Relaxed structures from a DFT study of B on N's site in Si3N4 (P31c)

They can include metastable forms and reference structures, such as a clean host or a free molecule. Learned potentials proposed many of the starting structures, and made any amorphous part.

A periodic cell (BN47Si36, charge +4), relaxed in r2SCAN:
84
Lattice="3.8763 -6.7139 5.6197 -7.7525 0 5.6197 -3.8763 -6.7139 -5.6197" pbc="T T T"
N -3.896 -6.743 -3.906
N -6.368 -6.704 -2.561
N -2.601 -4.636 -2.566
N -2.35 -8.789 -2.361
B -1.238 -8.212 -1.571
N -1.124 -6.692 -1.357
N -1.665 -11.227 -1.269
N -5.58 -4.391 -1.279
N -5.005 -9.356 -1.208
N -8.818 -6.358 -1.244
N -1.181 -2.609 -1.25
N -3.933 -6.714 -1.131
Si -5.572 -6.117 -1.145
Si -2.658 -5.592 -1.138
Si -3.641 -8.389 -0.827
Si -0.845 -10.448 -0.05
Si -6.22 -9.615 0.025
Si -7.995 -7.265 -0.017
Si -5.247 -3.275 0.014
Si -2.312 -2.892 0.039
Si -0.211 -7.172 0.13
N -6.377 -6.71 0.246
N -2.62 -4.608 0.241
N -5.556 -9.013 1.526
N -8.814 -6.99 1.523
N -1.084 -7.012 1.548
N -1.148 -10.798 1.578
Si -10.32 -7.819 1.645
Si -2.659 -7.814 1.615
N -5.044 -4.085 1.55
N -1.68 -2.332 1.577
Si -5.544 -7.278 1.651
N -3.931 -6.674 1.681
Si -3.57 -4.987 1.676
Si -1.673 -0.61 1.69
Si 0.276 -11.773 1.766
N -3.894 -11.199 2.483
N -7.767 -4.452 2.546
N 0.019 -4.442 2.558
Si -7.946 -6.122 2.72
Si -4.126 -12.88 2.816
Si -2.343 -10.538 2.822
Si -5.238 -10.171 2.771
Si -6.162 -3.805 2.839
Si -0.258 -6.149 2.873
Si 1.611 -3.899 2.854
Si -9.117 -3.425 2.863
Si -1.357 -3.439 2.857
N -6.546 -11.293 3.026
N -2.703 -8.853 2.978
N 1.373 -6.734 3.032
N -6.372 -6.715 3.052
N -2.62 -4.6 3.056
N -6.56 -2.137 3.06
N -5.04 -9.326 4.311
Si -6.49 -12.332 4.391
Si -3.543 -8.389 4.438
N -1.049 -6.421 4.38
Si -5.508 -6.132 4.445
N -5.592 -4.411 4.371
N -3.896 -6.712 4.467
Si 2.207 -6.265 4.466
Si -2.572 -5.596 4.479
Si -7.444 -1.733 4.493
N -8.075 -8.852 5.049
N -0.008 -8.973 5.339
N -3.908 -2.238 5.322
Si -6.046 -9.594 5.606
Si -5.241 -3.294 5.649
Si -0.248 -7.289 5.656
N -6.858 -11.167 5.756
N -2.659 -8.838 5.838
N -6.341 -6.767 5.842
N 1.405 -6.775 5.874
N -2.693 -4.582 5.853
N -6.545 -2.157 5.919
N -5.648 -9.043 7.156
N -1.058 -7.031 7.179
N -5.048 -4.114 7.177
Si -2.575 -7.85 7.278
Si -5.514 -7.289 7.292
N -3.899 -6.732 7.29
Si -3.577 -5.034 7.259
N -3.892 -6.75 10.113

A periodic cell (BN47Si36, charge -1, atomic moments summing to 0.4 μB), relaxed in r2SCAN:
84
Lattice="3.8763 -6.7139 5.6197 -7.7525 0 5.6197 -3.8763 -6.7139 -5.6197" pbc="T T T"
N -3.858 -6.74 -4
N -2.679 -8.85 -2.635
N -6.327 -6.682 -2.61
N -2.591 -4.616 -2.593
N -5.143 -9.271 -1.357
N -1.57 -11.173 -1.335
N -8.762 -6.396 -1.286
N -1.028 -6.423 -1.263
N -5.59 -4.38 -1.263
N -1.155 -2.624 -1.287
Si -3.621 -8.4 -1.219
N -3.898 -6.668 -1.228
Si -5.512 -6.108 -1.184
Si -2.56 -5.601 -1.163
Si -1.336 -10.072 0.018
Si -6.187 -9.587 -0.022
Si -7.964 -7.256 -0.006
Si -0.242 -7.296 0.027
Si -5.238 -3.258 0.001
Si -2.31 -2.89 -0.016
N -6.324 -6.724 0.21
N -2.673 -4.574 0.214
B -2.781 -8.97 0.298
N -5.591 -9.019 1.53
N -8.776 -7.018 1.525
N -5.027 -4.067 1.535
N -1.686 -2.316 1.504
N -1.105 -10.881 1.574
Si -10.302 -7.855 1.619
Si -5.499 -7.281 1.639
N -1.02 -6.976 1.556
Si -3.569 -4.999 1.647
Si -1.62 -0.578 1.632
Si 0.353 -11.763 1.653
Si -2.561 -7.81 1.712
N -3.898 -6.666 1.716
N -3.858 -11.158 2.495
N -7.736 -4.487 2.504
N 0.015 -4.464 2.537
Si -4.081 -12.848 2.801
Si -2.276 -10.494 2.797
Si -5.219 -10.14 2.804
Si -7.977 -6.177 2.822
Si -0.205 -6.151 2.824
Si -6.169 -3.826 2.809
Si 1.596 -3.816 2.829
Si -9.084 -3.45 2.804
Si -1.361 -3.436 2.791
N -6.485 -11.318 3.019
N -6.337 -6.706 3.032
N 1.424 -6.723 3.026
N -2.626 -4.602 3.02
N -6.531 -2.141 3.035
N -2.605 -8.815 3.133
N -5.03 -9.333 4.347
N -5.556 -4.409 4.339
Si -6.424 -12.309 4.446
N -1.019 -6.389 4.356
Si 2.277 -6.162 4.428
Si -2.559 -5.586 4.45
Si -3.558 -8.414 4.494
N -3.876 -6.712 4.488
Si -5.511 -6.147 4.454
Si -7.429 -1.718 4.451
N -7.742 -8.977 5.335
N -0.005 -8.941 5.303
N -3.889 -2.229 5.309
Si -6.173 -9.617 5.626
Si -0.212 -7.252 5.62
Si -5.22 -3.281 5.616
N -6.511 -11.313 5.843
N -6.333 -6.749 5.838
N 1.437 -6.736 5.822
N -2.668 -4.565 5.83
N -6.502 -2.134 5.822
N -2.641 -8.826 5.882
N -5.536 -9.037 7.149
N -5.029 -4.093 7.147
N -1.019 -7.003 7.155
Si -2.549 -7.825 7.282
Si -5.503 -7.301 7.256
N -3.872 -6.707 7.278
Si -3.557 -5.003 7.261
N -3.848 -6.739 10.07

A periodic cell (BN47Si36, charge +1, atomic moments summing to 0.6 μB), relaxed in r2SCAN:
84
Lattice="3.8763 -6.7139 5.6197 -7.7525 0 5.6197 -3.8763 -6.7139 -5.6197" pbc="T T T"
N -3.87 -6.727 -3.996
N -2.644 -8.844 -2.607
N -6.315 -6.708 -2.6
N -2.607 -4.605 -2.616
N -5.161 -9.284 -1.444
N -1.696 -11.13 -1.274
Si -3.682 -8.408 -1.301
N -8.762 -6.394 -1.277
N -1.022 -6.401 -1.277
N -1.163 -2.603 -1.318
N -3.873 -6.69 -1.215
Si -5.501 -6.133 -1.179
Si -2.551 -5.582 -1.185
N -5.561 -4.411 -1.222
Si -6.156 -9.616 -0.095
Si -2.319 -2.877 -0.056
Si -7.964 -7.249 0.012
Si -0.244 -7.243 0.014
Si -5.236 -3.26 0.026
Si -1.432 -10.073 0.069
N -6.303 -6.751 0.213
N -2.67 -4.566 0.193
B -3.254 -8.995 0.489
N -5.115 -9.054 1.326
N -8.785 -6.995 1.525
N -5.021 -4.076 1.548
N -1.684 -2.316 1.462
Si 0.33 -11.745 1.637
N -1.152 -10.84 1.596
Si -10.301 -7.835 1.621
Si -5.433 -7.257 1.608
N -1.024 -7.004 1.554
Si -3.551 -4.974 1.628
Si -1.627 -0.587 1.621
N -3.838 -6.665 1.708
Si -2.521 -7.795 1.854
N -3.816 -11.192 2.526
N -7.729 -4.48 2.497
N 0.008 -4.468 2.481
Si -1.374 -3.458 2.714
Si -4.07 -12.887 2.81
Si -5.148 -10.168 2.803
Si -7.963 -6.168 2.803
Si -0.201 -6.146 2.821
Si -6.167 -3.813 2.818
Si 1.579 -3.823 2.808
Si -9.09 -3.442 2.777
Si -2.26 -10.53 2.886
N -6.474 -11.277 2.988
N -6.321 -6.757 3
N 1.431 -6.694 3.016
N -2.624 -4.61 3.008
N -6.518 -2.13 3.05
N -2.605 -8.847 3.196
N -5.09 -9.302 4.321
N -1.019 -6.391 4.342
N -5.554 -4.414 4.343
Si -6.427 -12.289 4.431
Si -5.506 -6.154 4.439
Si 2.255 -6.154 4.441
Si -2.556 -5.591 4.438
Si -3.589 -8.419 4.543
N -3.874 -6.716 4.48
Si -7.434 -1.702 4.451
N -0.021 -8.939 5.292
N -7.897 -8.946 5.356
N -3.857 -2.236 5.402
Si -6.265 -9.585 5.604
Si -0.219 -7.253 5.618
Si -5.226 -3.289 5.632
N -6.58 -11.278 5.809
N -6.339 -6.769 5.817
N 1.425 -6.728 5.827
N -2.648 -4.569 5.818
N -6.5 -2.124 5.831
N -2.66 -8.849 5.907
N -5.584 -9.031 7.121
N -1.021 -7.004 7.154
Si -3.549 -5.011 7.242
N -5.03 -4.11 7.158
Si -2.549 -7.828 7.293
Si -5.502 -7.299 7.252
N -3.869 -6.71 7.268
N -3.86 -6.708 10.058

A periodic cell (BN47Si36, charge +3, atomic moments summing to 0.6 μB), relaxed in r2SCAN:
84
Lattice="3.8763 -6.7139 5.6197 -7.7525 0 5.6197 -3.8763 -6.7139 -5.6197" pbc="T T T"
N -3.872 -6.76 -3.91
N -2.227 -8.85 -2.606
N -6.356 -6.695 -2.565
N -2.622 -4.626 -2.562
B -1.519 -8.249 -1.456
N -1.173 -6.695 -1.357
N -1.668 -11.22 -1.294
N -8.812 -6.361 -1.262
N -5.575 -4.392 -1.273
N -1.186 -2.604 -1.262
N -4.914 -9.349 -1.16
N -3.922 -6.709 -1.084
Si -5.553 -6.122 -1.14
Si -2.651 -5.583 -1.127
Si -3.556 -8.355 -0.651
Si -0.867 -10.461 -0.041
Si -6.18 -9.611 0.033
Si -7.983 -7.254 -0.024
Si -5.241 -3.273 0.014
Si -2.3 -2.886 0.045
Si -0.251 -7.199 0.113
N -6.364 -6.708 0.245
N -2.619 -4.594 0.255
N -5.557 -9 1.546
N -8.822 -6.926 1.469
N -1.17 -10.834 1.587
Si -10.278 -7.84 1.601
N -1.102 -7.006 1.553
N -5.043 -4.074 1.55
N -1.663 -2.328 1.586
Si -2.682 -7.802 1.676
Si -5.552 -7.262 1.667
N -3.941 -6.639 1.748
Si -3.561 -4.959 1.699
Si -1.648 -0.607 1.69
Si 0.28 -11.786 1.757
N -3.9 -11.187 2.494
N 0.033 -4.452 2.537
N -7.782 -4.465 2.563
Si -7.984 -6.146 2.74
Si -4.118 -12.874 2.809
Si -2.345 -10.536 2.835
Si -5.249 -10.16 2.791
Si 1.637 -3.891 2.795
Si -6.181 -3.817 2.825
Si -9.134 -3.424 2.844
Si -0.253 -6.147 2.859
Si -1.303 -3.417 2.886
N -6.552 -11.296 3.02
N -2.702 -8.851 3.026
N 1.374 -6.742 3.026
N -6.561 -2.145 3.04
N -6.393 -6.714 3.057
N -2.598 -4.565 3.076
N -5.07 -9.318 4.326
N -5.576 -4.416 4.343
Si -6.487 -12.327 4.395
N -1.042 -6.421 4.372
Si -5.521 -6.135 4.445
Si -3.571 -8.4 4.467
N -3.899 -6.709 4.488
Si 2.211 -6.257 4.452
Si -2.564 -5.592 4.479
Si -7.441 -1.735 4.466
N -8.048 -8.883 5.114
N -0.002 -8.97 5.344
N -3.877 -2.237 5.321
Si -6.183 -9.522 5.57
Si -0.236 -7.284 5.649
Si -5.219 -3.302 5.617
N -6.875 -11.177 5.753
N -2.656 -8.842 5.843
N -6.368 -6.783 5.83
N 1.419 -6.773 5.87
N -2.655 -4.583 5.858
N -6.517 -2.155 5.857
N -5.675 -9.045 7.139
N -5.051 -4.192 7.107
N -1.051 -7.026 7.17
Si -3.566 -5.051 7.241
Si -2.568 -7.856 7.273
Si -5.523 -7.299 7.28
N -3.897 -6.748 7.284
N -3.889 -6.751 10.098

A periodic cell (BN47Si36, charge -2), relaxed in r2SCAN:
84
Lattice="3.8763 -6.7139 5.6197 -7.7525 0 5.6197 -3.8763 -6.7139 -5.6197" pbc="T T T"
B -3.873 -6.714 -3.933
N -2.548 -8.91 -2.556
N -6.44 -6.766 -2.556
N -2.638 -4.467 -2.555
N -5.006 -9.346 -1.299
N -1.03 -6.377 -1.299
N -5.587 -4.419 -1.299
N -1.67 -11.14 -1.246
Si -3.533 -8.401 -1.226
N -8.809 -6.409 -1.245
Si -5.507 -6.167 -1.226
Si -2.586 -5.576 -1.227
N -1.146 -2.593 -1.246
N -3.876 -6.715 -1.086
Si -1.346 -9.95 -0.012
Si -6.144 -9.611 -0.019
Si -7.941 -7.287 -0.012
Si -0.233 -7.232 -0.019
Si -5.247 -3.301 -0.018
Si -2.337 -2.907 -0.011
N -2.636 -8.804 0.196
N -6.304 -6.741 0.197
N -2.684 -4.597 0.196
N -1.145 -10.646 1.546
N -5.556 -9.031 1.523
N -8.644 -7.114 1.546
N -1.029 -7.013 1.525
N -5.039 -4.098 1.526
N -1.835 -2.383 1.546
Si -2.564 -7.835 1.627
Si -5.502 -7.29 1.626
Si -3.559 -5.018 1.626
Si 0.297 -11.671 1.66
Si -10.253 -7.849 1.661
N -3.875 -6.714 1.674
Si -1.666 -0.623 1.662
N -3.884 -11.192 2.502
N -7.749 -4.468 2.502
N 0.007 -4.483 2.501
Si -4.143 -12.886 2.83
Si -2.305 -10.52 2.793
Si -5.227 -10.151 2.812
Si -7.955 -6.171 2.792
Si -0.223 -6.167 2.813
Si 1.604 -3.861 2.829
Si -6.175 -3.825 2.814
Si -1.364 -3.453 2.792
Si -9.086 -3.396 2.828
N -6.492 -11.32 3.036
N -2.687 -8.837 3.025
N -6.306 -6.682 3.024
N 1.422 -6.679 3.036
N -2.63 -4.625 3.024
N -6.554 -2.144 3.037
N -5.044 -9.295 4.324
N -1.055 -6.434 4.326
N -5.524 -4.413 4.325
Si -3.566 -8.409 4.447
Si -5.496 -6.135 4.447
Si -2.562 -5.6 4.446
Si -6.457 -12.292 4.508
N -3.875 -6.715 4.474
Si 2.247 -6.161 4.508
Si -7.415 -1.69 4.509
N -0.039 -8.972 5.271
N -7.749 -8.907 5.272
N -3.836 -2.264 5.27
Si -6.18 -9.557 5.612
Si -0.26 -7.288 5.613
Si -5.183 -3.297 5.612
N -6.523 -11.211 5.831
N -2.65 -8.849 5.836
N 1.343 -6.757 5.833
N -6.336 -6.708 5.836
N -2.639 -4.587 5.836
N -6.444 -2.173 5.831
N -5.545 -8.989 7.146
N -1.069 -7.024 7.148
N -5.008 -4.128 7.148
N -3.875 -6.714 7.241
Si -2.583 -7.855 7.268
Si -5.508 -7.263 7.268
Si -3.534 -5.025 7.268
N -3.875 -6.715 10

A periodic cell (BN47Si36), relaxed in r2SCAN:
84
Lattice="3.8763 -6.7139 5.6197 -7.7525 0 5.6197 -3.8763 -6.7139 -5.6197" pbc="T T T"
B -3.873 -6.713 -3.356
N -2.517 -8.945 -2.551
N -6.483 -6.764 -2.552
N -2.614 -4.421 -2.55
N -3.872 -6.713 -1.638
N -5.015 -9.353 -1.315
Si -3.529 -8.469 -1.257
N -1.011 -6.378 -1.314
Si -5.564 -6.128 -1.258
Si -2.522 -5.538 -1.257
N -5.588 -4.4 -1.316
N -1.676 -11.147 -1.248
N -8.809 -6.393 -1.246
N -1.129 -2.591 -1.248
Si -1.35 -9.942 -0.035
Si -6.156 -9.617 -0.02
Si -7.928 -7.28 -0.034
Si -0.214 -7.236 -0.019
Si -5.247 -3.281 -0.02
Si -2.336 -2.913 -0.035
N -2.641 -8.771 0.172
N -6.269 -6.746 0.171
N -2.703 -4.617 0.171
N -1.178 -10.661 1.527
N -5.569 -9.03 1.521
N -8.638 -7.072 1.527
N -1.015 -7.022 1.523
N -3.873 -6.711 1.542
N -5.029 -4.079 1.523
N -1.803 -2.402 1.528
Si -2.554 -7.823 1.617
Si -5.495 -7.297 1.617
Si -3.567 -5.013 1.617
Si 0.287 -11.599 1.716
Si -10.183 -7.869 1.715
Si -1.719 -0.666 1.715
N -3.902 -11.183 2.489
N -7.729 -4.451 2.491
N 0.015 -4.5 2.489
Si -4.178 -12.865 2.815
Si -2.339 -10.5 2.78
Si -5.246 -10.146 2.815
Si -0.21 -6.182 2.815
Si -7.919 -6.146 2.781
Si 1.611 -3.899 2.815
Si -6.16 -3.804 2.815
Si -1.359 -3.488 2.78
Si -9.048 -3.369 2.815
N -2.706 -8.82 3.011
N -6.281 -6.665 3.011
N 1.442 -6.69 3.05
N -2.627 -4.647 3.011
N -6.51 -11.323 3.051
N -6.547 -2.121 3.05
N -5.049 -9.321 4.338
N -1.022 -6.422 4.34
N -5.543 -4.387 4.34
Si -6.448 -12.282 4.516
Si -3.579 -8.411 4.45
N -3.872 -6.712 4.457
Si 2.241 -6.157 4.515
Si -5.49 -6.115 4.45
Si -2.547 -5.607 4.45
Si -7.408 -1.694 4.514
N -0.026 -8.963 5.271
N -7.745 -8.916 5.272
N -3.845 -2.254 5.27
Si -6.183 -9.574 5.626
Si -0.237 -7.281 5.626
Si -5.195 -3.277 5.627
N -2.653 -8.842 5.836
N -6.326 -6.702 5.835
N -2.636 -4.591 5.836
N -6.556 -11.249 5.875
N 1.4 -6.768 5.873
N -6.459 -2.116 5.872
N -5.537 -8.987 7.141
N -1.068 -7.018 7.141
N -5.007 -4.128 7.142
Si -2.578 -7.848 7.265
Si -5.504 -7.264 7.264
N -3.872 -6.711 7.294
Si -3.534 -5.022 7.265
N -3.871 -6.711 10.223

A periodic cell (BN47Si36, charge +2, atomic moments summing to 1.3 μB), relaxed in r2SCAN:
84
Lattice="3.8763 -6.7139 5.6197 -7.7525 0 5.6197 -3.8763 -6.7139 -5.6197" pbc="T T T"
B -3.875 -6.715 -3.184
N -2.573 -8.929 -2.558
N -6.444 -6.735 -2.558
N -2.607 -4.479 -2.56
N -3.874 -6.715 -1.608
N -1.686 -11.139 -1.266
N -5.037 -9.349 -1.309
N -8.8 -6.396 -1.263
N -1.011 -6.399 -1.307
N -5.577 -4.392 -1.309
N -1.138 -2.608 -1.265
Si -3.551 -8.501 -1.21
Si -5.584 -6.103 -1.209
Si -2.49 -5.539 -1.21
Si -1.351 -9.955 -0.051
Si -2.331 -2.909 -0.051
Si -6.172 -9.624 -0.008
Si -7.942 -7.279 -0.05
Si -0.206 -7.249 -0.007
Si -5.245 -3.27 -0.008
N -2.637 -8.791 0.186
N -6.291 -6.747 0.187
N -2.695 -4.605 0.187
N -1.182 -10.722 1.522
N -5.571 -9.033 1.519
N -8.691 -7.045 1.524
N -1.02 -7.024 1.518
N -3.875 -6.714 1.524
N -5.033 -4.083 1.52
N -1.754 -2.379 1.522
Si -2.552 -7.822 1.625
Si -5.494 -7.307 1.625
Si -3.577 -5.014 1.625
Si 0.32 -11.521 1.682
Si -10.135 -7.946 1.682
Si -1.811 -0.679 1.683
N -3.895 -11.179 2.478
N -7.731 -4.465 2.479
N 0.001 -4.5 2.479
Si -4.184 -12.848 2.797
Si -2.346 -10.499 2.797
Si -5.247 -10.146 2.808
Si -0.217 -6.188 2.808
Si -7.917 -6.146 2.797
Si 1.591 -3.916 2.796
Si -6.16 -3.81 2.809
Si -1.362 -3.498 2.797
Si -9.031 -3.38 2.795
N -6.508 -11.328 3.042
N -2.688 -8.824 3.013
N -6.295 -6.689 3.012
N 1.437 -6.689 3.043
N -2.641 -4.632 3.013
N -6.553 -2.127 3.042
N -5.04 -9.328 4.331
N -1.028 -6.414 4.331
N -5.554 -4.4 4.331
Si -3.573 -8.41 4.448
N -3.875 -6.714 4.441
Si -5.494 -6.129 4.448
Si -2.558 -5.605 4.449
Si -6.446 -12.292 4.489
Si 2.241 -6.152 4.489
Si -7.42 -1.7 4.489
N -0.016 -8.957 5.28
N -7.748 -8.934 5.28
N -3.861 -2.249 5.281
Si -6.17 -9.57 5.611
Si -0.255 -7.274 5.611
Si -5.2 -3.3 5.611
N -2.647 -8.835 5.833
N -6.324 -6.716 5.834
N -2.652 -4.592 5.834
N -6.542 -11.264 5.861
N 1.398 -6.749 5.862
N -6.481 -2.13 5.861
N -5.547 -9.001 7.138
N -1.057 -7.022 7.14
N -5.016 -4.118 7.141
Si -2.578 -7.847 7.261
Si -5.505 -7.272 7.262
N -3.875 -6.715 7.296
Si -3.543 -5.025 7.262
N -3.875 -6.715 10.234

A periodic cell (BN47Si36, charge -1, atomic moments summing to 0.5 μB), relaxed in r2SCAN:
84
Lattice="3.8763 -6.7139 5.6197 -7.7525 0 5.6197 -3.8763 -6.7139 -5.6197" pbc="T T T"
B -3.872 -6.711 -3.927
N -2.56 -8.904 -2.554
N -6.427 -6.751 -2.554
N -2.629 -4.478 -2.555
N -5.009 -9.345 -1.299
N -1.021 -6.377 -1.298
N -5.583 -4.41 -1.299
N -1.673 -11.133 -1.248
Si -3.537 -8.413 -1.216
N -3.871 -6.711 -1.213
N -8.799 -6.403 -1.247
Si -5.513 -6.15 -1.216
Si -2.565 -5.57 -1.216
N -1.143 -2.596 -1.248
Si -1.347 -9.94 -0.018
Si -6.147 -9.612 -0.016
Si -7.931 -7.284 -0.017
Si -0.222 -7.231 -0.015
Si -5.246 -3.291 -0.016
Si -2.338 -2.91 -0.018
N -2.636 -8.794 0.198
N -6.294 -6.74 0.197
N -2.685 -4.599 0.197
N -1.148 -10.641 1.543
N -5.558 -9.029 1.524
N -8.639 -7.106 1.544
N -1.022 -7.014 1.526
N -5.034 -4.089 1.527
N -1.831 -2.387 1.544
Si -2.558 -7.828 1.631
Si -5.497 -7.292 1.63
N -3.873 -6.711 1.639
Si -3.562 -5.014 1.63
Si 0.308 -11.614 1.664
Si -10.209 -7.88 1.664
Si -1.714 -0.64 1.664
N -3.881 -11.186 2.498
N -7.743 -4.466 2.499
N 0.008 -4.482 2.498
Si -4.14 -12.875 2.825
Si -2.31 -10.508 2.796
Si -5.227 -10.148 2.811
Si -7.941 -6.165 2.795
Si -0.219 -6.166 2.812
Si 1.6 -3.861 2.825
Si -6.17 -3.819 2.813
Si -1.365 -3.461 2.796
Si -9.076 -3.396 2.824
N -6.494 -11.319 3.038
N -2.687 -8.829 3.026
N -6.298 -6.678 3.026
N 1.429 -6.678 3.038
N -2.63 -4.627 3.025
N -6.551 -2.136 3.04
N -5.04 -9.299 4.326
N -1.044 -6.426 4.329
N -5.529 -4.405 4.328
Si -6.442 -12.283 4.501
Si -3.565 -8.405 4.451
N -3.872 -6.711 4.476
Si 2.239 -6.151 4.501
Si -5.492 -6.129 4.451
Si -2.557 -5.599 4.451
Si -7.413 -1.698 4.502
N -0.033 -8.968 5.27
N -7.746 -8.907 5.269
N -3.837 -2.258 5.269
Si -6.176 -9.553 5.61
Si -0.257 -7.286 5.612
Si -5.181 -3.295 5.612
N -6.525 -11.214 5.835
N -2.647 -8.84 5.839
N 1.356 -6.755 5.836
N -6.328 -6.708 5.839
N -2.64 -4.587 5.839
N -6.446 -2.162 5.834
N -5.546 -8.994 7.147
N -1.058 -7.022 7.149
N -5.008 -4.118 7.151
Si -2.575 -7.848 7.27
Si -5.505 -7.267 7.269
N -3.872 -6.712 7.277
Si -3.536 -5.02 7.269
N -3.871 -6.71 10.114

A periodic cell (BN47Si36, charge +1, atomic moments summing to 0.7 μB), relaxed in r2SCAN:
84
Lattice="3.8763 -6.7139 5.6197 -7.7525 0 5.6197 -3.8763 -6.7139 -5.6197" pbc="T T T"
B -3.881 -6.654 -3.272
N -2.555 -8.944 -2.555
N -6.432 -6.749 -2.571
N -2.602 -4.424 -2.543
N -3.867 -6.705 -1.63
N -5.029 -9.345 -1.316
N -8.791 -6.39 -1.261
N -1.012 -6.381 -1.306
N -5.584 -4.393 -1.313
N -1.13 -2.589 -1.26
N -1.676 -11.142 -1.249
Si -3.542 -8.478 -1.234
Si -5.567 -6.11 -1.23
Si -2.504 -5.526 -1.235
Si -2.329 -2.919 -0.05
Si -1.347 -9.939 -0.038
Si -6.164 -9.617 -0.015
Si -7.949 -7.277 -0.037
Si -0.209 -7.238 -0.012
Si -5.244 -3.274 -0.015
N -2.638 -8.771 0.174
N -6.289 -6.746 0.179
N -2.698 -4.613 0.183
N -1.177 -10.66 1.527
N -5.568 -9.031 1.519
N -8.716 -7.049 1.527
N -1.015 -7.024 1.524
N -3.878 -6.711 1.533
N -5.029 -4.08 1.521
N -1.77 -2.415 1.521
Si -2.553 -7.821 1.621
Si -5.497 -7.302 1.62
Si -3.571 -5.014 1.623
Si 0.296 -11.548 1.721
Si -10.204 -7.938 1.69
Si -1.747 -0.713 1.686
N -3.891 -11.179 2.481
N -7.731 -4.455 2.48
N 0.013 -4.506 2.494
Si -4.163 -12.853 2.797
Si -2.337 -10.488 2.783
Si -5.24 -10.144 2.812
Si -0.209 -6.19 2.816
Si -7.932 -6.141 2.791
Si 1.605 -3.911 2.815
Si -6.159 -3.81 2.81
Si -1.357 -3.505 2.792
Si -9.038 -3.364 2.804
N -6.502 -11.322 3.048
N -2.701 -8.815 3.014
N -6.3 -6.68 3.007
N 1.447 -6.689 3.05
N -2.633 -4.646 3.016
N -6.545 -2.126 3.043
N -5.043 -9.325 4.337
N -1.019 -6.42 4.343
N -5.547 -4.395 4.333
N -3.876 -6.713 4.45
Si -5.496 -6.124 4.445
Si -6.438 -12.278 4.508
Si -3.577 -8.41 4.451
Si 2.254 -6.154 4.503
Si -2.551 -5.609 4.454
Si -7.412 -1.696 4.493
N -0.016 -8.963 5.274
N -7.743 -8.918 5.269
N -3.858 -2.249 5.287
Si -6.178 -9.572 5.621
Si -0.235 -7.282 5.62
Si -5.199 -3.295 5.621
N -2.645 -8.834 5.834
N -6.324 -6.702 5.836
N -2.644 -4.588 5.835
N -6.55 -11.252 5.875
N 1.42 -6.775 5.868
N -6.482 -2.14 5.861
N -5.537 -8.985 7.136
N -1.051 -7.024 7.142
N -5.011 -4.124 7.146
Si -2.572 -7.845 7.263
Si -5.498 -7.262 7.262
N -3.866 -6.708 7.296
Si -3.534 -5.02 7.267
N -3.859 -6.712 10.229
